Relaxed structures: LaFe4P12

The amount of Ru in LaFe4P12 was varied, by putting it in place of one Fe atom in cells of 34 and 17 atoms. In each cell the atoms and the lattice relaxed.

LaFe4P12 (Im-3), relaxed in PBEsol (VASP):
{"group": "Im-3", "cell": {"a": 7.743}, "sites": [["Fe", "8c", 0.25, 0.25, 0.25], ["La", "2a", 0, 0, 0], ["P", "24g", 0, 0.3528, 0.1534]]}

LaFe4P12 (Im-3), relaxed in SCAN (VASP):
{"group": "Im-3", "cell": {"a": 7.773}, "sites": [["Fe", "8c", 0.25, 0.25, 0.25], ["La", "2a", 0, 0, 0], ["P", "24g", 0, 0.3542, 0.1511]]}

Ru substituting for Fe in LaFe4P12 (Im-3), 12.5% Ru, relaxed in PBEsol (VASP):
{"group": "R-3", "cell": {"a": 11.018, "c": 13.438}, "sites": [["Fe", "3a", 0, 0, 0], ["Fe", "9d", 0, 0.5, 0.5], ["Fe", "9e", 0, 0.5, 0], ["La", "6c", 0, 0, 0.2496], ["P", "18f", 0.0144, 0.1833, 0.0814], ["P", "18f", 0.0178, 0.1925, 0.5841], ["P", "18f", 0.0463, 0.5995, 0.3504], ["P", "18f", 0.0493, 0.6014, 0.8505], ["Ru", "3b", 0, 0, 0.5]]}

Ru substituting for Fe in LaFe4P12 (Im-3), 12.5% Ru, relaxed in PBE (CP2K):
{"group": "R-3", "cell": {"a": 11.16, "c": 13.621}, "sites": [["Fe", "3a", 0, 0, 0], ["Fe", "9d", 0, 0.5, 0.5], ["Fe", "9e", 0, 0.5, 0], ["La", "6c", 0, 0, 0.2494], ["P", "18f", 0.0155, 0.184, 0.0817], ["P", "18f", 0.0185, 0.1925, 0.5843], ["P", "18f", 0.0465, 0.5987, 0.3498], ["P", "18f", 0.0491, 0.6006, 0.8498], ["Ru", "3b", 0, 0, 0.5]]}

Ru substituting for Fe in LaFe4P12 (Im-3), 25% Ru, relaxed in PBEsol (VASP):
{"group": "R-3", "cell": {"a": 11.082, "c": 6.731}, "sites": [["Fe", "9d", 0, 0.5, 0.5], ["La", "3a", 0, 0, 0], ["P", "18f", 0.0167, 0.8252, 0.3317], ["P", "18f", 0.0484, 0.4478, 0.7988], ["Ru", "3b", 0, 0, 0.5]]}

Ru substituting for Fe in LaFe4P12 (Im-3), 25% Ru, relaxed in SCAN (VASP):
{"group": "R-3", "cell": {"a": 11.118, "c": 6.759}, "sites": [["Fe", "9d", 0, 0.5, 0.5], ["La", "3a", 0, 0, 0], ["P", "18f", 0.0185, 0.8259, 0.3314], ["P", "18f", 0.0479, 0.4488, 0.8011], ["Ru", "3b", 0, 0, 0.5]]}

Ru substituting for Fe in LaFe4P12 (Im-3), 25% Ru, relaxed in PBE (CP2K):
{"group": "R-3", "cell": {"a": 11.222, "c": 6.825}, "sites": [["Fe", "9d", 0, 0.5, 0.5], ["La", "3a", 0, 0, 0], ["P", "18f", 0.0175, 0.826, 0.3313], ["P", "18f", 0.0483, 0.4486, 0.8], ["Ru", "3b", 0, 0, 0.5]]}
